Crystal record: LiAgGa2S4 (I-42m)

This crystal was built from LiCuGa2S4 (I-4; itself made from CuInSe2 by substitution) by rearranging the Li and Ga atoms into a pattern of space group I-42m, then replacing Cu by Ag.

Method
Structure relaxed by PBEsol in the program VASP. Also run on that structure: the hybrid HSE06@PBE (GPAW). Relaxed separately: the machine-learned potential PET-OMat-S+D3(BJ).

Computing times, on virtual CPUs of a shared server
Method | k-points | One run
PBEsol (VASP) | 5×5×5 | not given
rSCAN (VASP) | 5×5×5 | not given
HSE06@PBE (GPAW) | 3×3×3 | 92 s on 2 CPUs
PET-OMat-S+D3(BJ) | n/a | under 1 s on 1 CPU
One run is the wall time to compute the 8-atom cell from scratch, at fixed geometry with those k-points, plus any analysis of its bands, orbitals and charges, which differs between methods.

The formation energy's elemental references include the S8 molecule.

Properties
Property | Method and value
Band gap (eV) | PBEsol gives 1.46, HSE06@PBE gives 2.60
Formation energy (eV/atom) | PBEsol gives −0.766, PET-OMat-S+D3(BJ) gives −0.840
Volume per atom (Å³) | PBEsol gives 20.14, PET-OMat-S+D3(BJ) gives 20.18
Bulk modulus (GPa) | PET-OMat-S+D3(BJ) gives 60
Harmonic-mean electron mass (m_e) | PBEsol gives 0.230

In PBEsol the gap is nearly direct; the valence edge is mainly S p and Ag d; the conduction edge is mainly Ga s and S s.

Stability
At 0 K, PBEsol finds no imaginary vibration at the zone centre.

Structure
The crystal is tetragonal (I-42m). Its primitive cell in JSON:
{"lattice_angstrom": [[-5.2418, -0.0007, 0.0], [0.0008, -5.2418, 0.0], [-2.6205, -2.6213, 5.8632]], "species": ["Ga", "Ga", "S", "S", "S", "S", "Ag", "Li"], "fractional": [[0.0, 0.0, 0.0], [0.5, 0.5, 0.0], [0.6262, 0.6438, 0.23], [0.1438, 0.1262, 0.23], [0.8738, 0.3738, 0.77], [0.3562, 0.8562, 0.77], [0.75, 0.25, 0.5], [0.25, 0.75, 0.5]]}